Relaxed structures: Al5As4Sb

In Al5As4Sb, one As atom in 20 (site 2 of 4) was replaced by Si or Te. All runs used one cell of 50 atoms, in which the atoms and the lattice relaxed.

Al5As4Sb (Cm), relaxed in r2SCAN:
{"group": "Cm", "cell": {"a": 13.543, "b": 4.084, "c": 10.006, "beta": 119.51}, "sites": [["Al", "2a", 0.0119, 0, 0.0027], ["Al", "2a", 0.0978, 0.5, 0.3965], ["Al", "2a", 0.1892, 0, 0.7811], ["Al", "2a", 0.3032, 0.5, 0.2167], ["Al", "2a", 0.3977, 0, 0.6024], ["As", "2a", 0.1035, 0.5, 0.1534], ["As", "2a", 0.1964, 0, 0.5402], ["As", "2a", 0.4028, 0, 0.3594], ["As", "2a", 0.4963, 0.5, 0.7464], ["Sb", "2a", 0.3012, 0.5, 0.9512]]}

Al5As4Sb (Cm), relaxed in PBEsol:
{"group": "Cm", "cell": {"a": 13.524, "b": 4.08, "c": 9.992, "beta": 119.51}, "sites": [["Al", "2a", 0.012, 0, 0.0026], ["Al", "2a", 0.0977, 0.5, 0.3964], ["Al", "2a", 0.1892, 0, 0.781], ["Al", "2a", 0.3032, 0.5, 0.2168], ["Al", "2a", 0.3978, 0, 0.6027], ["As", "2a", 0.1034, 0.5, 0.1533], ["As", "2a", 0.1964, 0, 0.5399], ["As", "2a", 0.4029, 0, 0.3596], ["As", "2a", 0.4963, 0.5, 0.7464], ["Sb", "2a", 0.3012, 0.5, 0.9514]]}

Si substituting for As (site 2 of 4) in Al5As4Sb (Cm), 1 in 20, relaxed in r2SCAN:
50
Lattice="4.9274 0 -8.7284 -8.6637 0 -8.7515 -6.7955 10.147 -0.0116" pbc="T T T"
Al -7.382 4.067 -15.561
Al -7.38 8.132 -15.546
As -4.954 0 -15.273
As -4.954 4.059 -15.273
Al -4.263 2.029 -14.002
Al -11.096 8.126 -14.02
Si -1.9 2.029 -13.455
As -8.675 4.055 -13.474
As -8.675 8.111 -13.465
Al -1.244 0.038 -12.229
Al -8.038 2.029 -12.204
Al -1.244 4.021 -12.229
Al -8.033 6.083 -12.215
As -5.59 2.029 -11.898
As -5.573 6.087 -11.891
As -5.573 10.137 -11.883
Al -4.908 0.009 -10.651
Al -4.908 4.049 -10.651
Al -4.905 8.115 -10.644
As -2.519 4.067 -10.085
As -9.311 6.088 -10.095
As -2.515 8.117 -10.084
As -9.315 10.139 -10.096
Al -2.02 2.029 -8.776
Al -8.818 4.056 -8.767
Al -2.028 6.089 -8.759
Al -8.824 8.117 -8.77
Al 4.773 0.003 -8.744
Sb -6.205 0.02 -8.338
Sb 0.587 2.029 -8.329
Sb -6.205 4.038 -8.338
Sb 0.58 6.102 -8.327
Sb -6.216 8.104 -8.339
Al -5.511 6.073 -6.806
Al -5.513 10.139 -6.821
Al -5.503 2.029 -6.745
As -3.052 2.029 -6.538
As -3.072 6.087 -6.522
As -9.867 8.119 -6.534
Al -2.435 0.004 -5.256
Al -2.435 4.055 -5.256
Al -9.228 6.08 -5.28
As -0.011 0.004 -4.722
As -6.807 6.095 -4.725
Al -6.165 8.123 -3.475
As -3.705 8.119 -3.151
As -3.705 4.069 -3.143
Al -3.048 2.029 -1.911
Al -3.037 6.091 -1.904
As -0.659 2.029 -1.342

Si substituting for As (site 2 of 4) in Al5As4Sb (Cm), 1 in 20, relaxed in PBEsol:
50
Lattice="4.9187 0 -8.7032 -8.6542 0 -8.7295 -6.7865 10.1429 -0.0132" pbc="T T T"
Al -7.38 4.067 -15.524
Al -7.377 8.129 -15.51
As -4.953 0.001 -15.23
As -4.953 4.056 -15.23
Al -4.261 2.029 -13.971
Al -11.082 8.124 -13.987
Si -1.906 2.029 -13.411
As -8.669 4.053 -13.436
As -8.669 8.108 -13.426
Al -1.242 0.036 -12.199
Al -8.031 2.029 -12.171
Al -1.242 4.021 -12.199
Al -8.023 6.079 -12.183
As -5.586 2.029 -11.869
As -5.568 6.084 -11.859
As -5.57 10.132 -11.851
Al -4.903 0.01 -10.624
Al -4.903 4.047 -10.624
Al -4.899 8.111 -10.615
As -2.516 4.066 -10.06
As -9.298 6.085 -10.067
As -2.511 8.115 -10.054
As -9.302 10.134 -10.073
Al -2.018 2.029 -8.756
Al 4.768 0.003 -8.718
Al -8.805 4.054 -8.744
Al -2.027 6.087 -8.734
Al -8.814 8.113 -8.747
Sb -6.197 0.024 -8.313
Sb 0.584 2.029 -8.305
Sb -6.197 4.033 -8.313
Sb 0.577 6.1 -8.304
Sb -6.21 8.1 -8.317
Al -5.509 6.071 -6.793
Al -5.512 10.133 -6.808
Al -5.498 2.029 -6.728
As -3.05 2.029 -6.521
As -3.071 6.085 -6.502
As -9.857 8.115 -6.516
Al -9.215 6.076 -5.27
Al -2.432 0.004 -5.244
Al -2.432 4.054 -5.244
As -0.014 0.004 -4.706
As -6.801 6.092 -4.709
Al -6.155 8.121 -3.467
As -3.703 4.068 -3.135
As -3.7 8.116 -3.143
Al -3.045 2.029 -1.908
Al -3.031 6.089 -1.899
As -0.659 2.029 -1.336

Te substituting for As (site 2 of 4) in Al5As4Sb (Cm), 1 in 20, relaxed in r2SCAN:
50
Lattice="4.9426 0 -8.7392 -8.6335 0 -8.7302 -6.788 10.2364 0.0045" pbc="T T T"
Al -7.365 4.103 -15.56
Al -7.331 8.176 -15.551
As -4.918 4.122 -15.273
Al -4.494 2.047 -14.042
Al -11.065 8.181 -13.986
Te -1.836 2.047 -13.456
As -8.63 4.09 -13.45
As -8.636 8.15 -13.463
Al -8.025 2.047 -12.193
Al -7.999 6.121 -12.188
Al -7.938 10.037 -12.069
As -5.538 6.147 -11.877
As -5.503 10.227 -11.861
As -5.565 2.047 -11.846
Al -4.892 4.11 -10.639
Al -4.881 8.178 -10.615
Al -11.68 10.221 -10.635
As -9.275 6.142 -10.067
As -2.487 8.189 -10.072
As -2.504 4.106 -10.045
As -9.292 10.225 -10.04
Al 4.782 0.003 -8.772
Al -1.98 2.047 -8.763
Al -8.794 4.092 -8.763
Al -1.993 6.158 -8.745
Al -8.782 8.173 -8.741
Sb 0.617 2.047 -8.313
Sb -6.183 4.135 -8.332
Sb 0.609 6.147 -8.316
Sb -6.179 8.184 -8.311
Sb -12.971 10.196 -8.328
Al -5.369 2.047 -7.03
Al -5.485 6.155 -6.817
Al -5.52 10.228 -6.826
As -2.993 2.047 -6.516
As -3.047 6.142 -6.513
As -9.835 8.189 -6.508
As -3.072 10.209 -6.538
Al -2.412 4.104 -5.259
Al -9.219 6.15 -5.251
Al -9.2 10.227 -5.254
As 0.004 0.005 -4.72
As -6.79 6.181 -4.728
Al -6.154 8.21 -3.453
Al -6.093 4.294 -3.334
As -3.658 4.104 -3.127
As -3.692 8.184 -3.142
Al -3.044 2.047 -1.884
Al -3.036 6.153 -1.881
As -0.653 2.047 -1.338

Te substituting for As (site 2 of 4) in Al5As4Sb (Cm), 1 in 20, relaxed in PBEsol:
50
Lattice="4.9354 0 -8.7234 -8.6329 0 -8.7211 -6.7842 10.2375 0.0012" pbc="T T T"
Al -7.367 4.106 -15.536
Al -7.333 8.176 -15.53
As -4.921 4.126 -15.252
Al -4.504 2.047 -14.026
Al -11.065 8.183 -13.971
Te -1.848 2.047 -13.439
As -8.635 4.091 -13.429
As -8.642 8.151 -13.445
Al -8.022 2.047 -12.18
Al -8.001 6.124 -12.175
Al -7.94 10.045 -12.058
As -5.543 6.152 -11.862
As -5.566 2.047 -11.825
As -5.504 10.231 -11.846
Al -4.894 4.115 -10.628
Al -4.881 8.181 -10.603
Al -11.678 10.217 -10.627
As -9.273 6.142 -10.056
As -2.489 8.19 -10.057
As -2.508 4.105 -10.025
As -9.292 10.227 -10.024
Al 4.772 0.004 -8.759
Al -8.796 4.091 -8.757
Al -1.972 2.047 -8.748
Al -1.995 6.16 -8.735
Al -8.779 8.172 -8.734
Sb 0.621 2.047 -8.295
Sb -6.188 4.14 -8.322
Sb 0.605 6.147 -8.303
Sb -6.18 8.186 -8.302
Sb -12.972 10.192 -8.321
Al -5.378 2.047 -7.021
Al -5.485 6.157 -6.808
Al -5.518 10.226 -6.814
As -2.999 2.047 -6.506
As -3.047 6.146 -6.507
As -9.831 8.186 -6.506
As -3.072 10.207 -6.53
Al -2.415 4.108 -5.258
Al -9.199 10.224 -5.257
Al -9.217 6.149 -5.249
As -0.002 0.004 -4.708
As -6.793 6.182 -4.722
Al -6.152 8.208 -3.452
Al -6.092 4.288 -3.336
As -3.656 4.102 -3.124
As -3.694 8.181 -3.139
Al -3.041 2.047 -1.881
Al -3.032 6.152 -1.881
As -0.649 2.047 -1.337
